Computed properties of IrCoAu2Al4 (P4mm)

IrCoAu2Al4 was built from IrCoCu2Al4 (P4mm; itself made from AlCu by substitution) by replacing Cu by Au.

PBEsol: plane-wave DFT (GPAW), gave the structure
SevenNet-l3i5: machine-learned potential, relaxed for itself
r2SCAN: meta-GGA DFT (VASP), at the PBEsol geometry
PBE: plane-wave DFT (VASP), relaxed for itself

Computing times, on virtual CPUs of a shared server
Method | k-points | One run
PBEsol (GPAW) | 13×13×3 | 2.4 min on 8 CPUs
PBE (VASP) | 13×13×3 | not given
r2SCAN (VASP) | 13×13×3 | not given
SevenNet-l3i5 | n/a | under 1 s on 1 CPU
One run is the wall time to compute the 8-atom cell from scratch, at fixed geometry with those k-points, plus any analysis of its bands, orbitals and charges, which differs between methods.

A machine-learned potential finds that this structure, once disturbed, distorts and gains at least 20 meV per atom. The density of states is a broadened average over interpolated bands, and can be 20% or more from the value at the Fermi level itself. The spins were started parallel, and another order may lie lower.

The crystal is tetragonal, P4mm (No. 99), with a = 2.952 Å, c = 13.047 Å. Its sites are Al 1a (0, 0, 0.9689), 1a (0, 0, 0.7613), 1a (0, 0, 0.5248), 1a (0, 0, 0.2453); Co 1b (1/2, 1/2, 0.8692); Au 1b (1/2, 1/2, 0.3822), 1b (1/2, 1/2, 0.1072); Ir 1b (1/2, 1/2, 0.6411).

Property | PBEsol | SevenNet-l3i5 | r2SCAN | PBE
Formation energy (eV/atom) | −0.523 | −0.539 | n/a | −0.513
Spin moment per atom (μB) | 0.05 | n/a | 0.10 | 0.06
Volume per atom (Å³) | 14.21 | 14.75 | n/a | 14.60
Density of states at E_F (states/eV per atom) | 0.35 | n/a | 0.27 | 0.34

It has no band gap in PBEsol.

At 0 K, SevenNet-l3i5 finds a vibration that is very soft or unstable.